Crystal record: Mn5Pt (C2/m)

Mn5Pt was derived from V5Pt (C2/m) by replacing V by Mn.

PBEsol: plane-wave DFT (our DFT code), gave the structure
PET-OMat-S: machine-learned potential, relaxed for itself

Computing times, on virtual CPUs of a shared AMD EPYC server
Method | k-points | One run
PBEsol (our DFT code) | 14×14×7 | 98 s on 2 CPUs
PET-OMat-S | n/a | under 1 s on 1 CPU
One run is the wall time to compute the 6-atom cell from scratch, at fixed geometry with those k-points, plus any analysis of its bands, orbitals and charges, which differs between methods.

The cell's proportions changed by 39% as it relaxed. The formation energy's elemental references include antiferromagnetic fcc Mn. Bulk Mn5Pt was computed with parallel spins. At its relaxed geometry under PBEsol, the lower of two antiparallel starts ends about 25 meV per magnetic atom higher, and no other order was tried.

Property | Method and value
Formation energy (eV/atom) | PET-OMat-S gives −0.111
Volume per atom (Å³) | PET-OMat-S gives 12.81
Bulk modulus (GPa) | PET-OMat-S gives 122

PBEsol in the program GPAW has no result, as it didn't converge within the allowed steps. r2SCAN in our DFT code has no result, as it relaxes the crystal to another structure.

At 0 K, PBEsol finds no imaginary vibration at the zone centre.

The crystal is monoclinic (C2/m). Its primitive cell in POSCAR format:
Mn5Pt
1.0
3.9984 -1.8013 0.0408
3.9984 1.8013 0.0408
-1.5439 0 4.8751
Mn Pt
5 1
Direct
0 0 0
0.335 0.335 0.6898
0.665 0.665 0.3102
0.3343 0.3343 0.1651
0.6657 0.6657 0.8349
0 0 0.5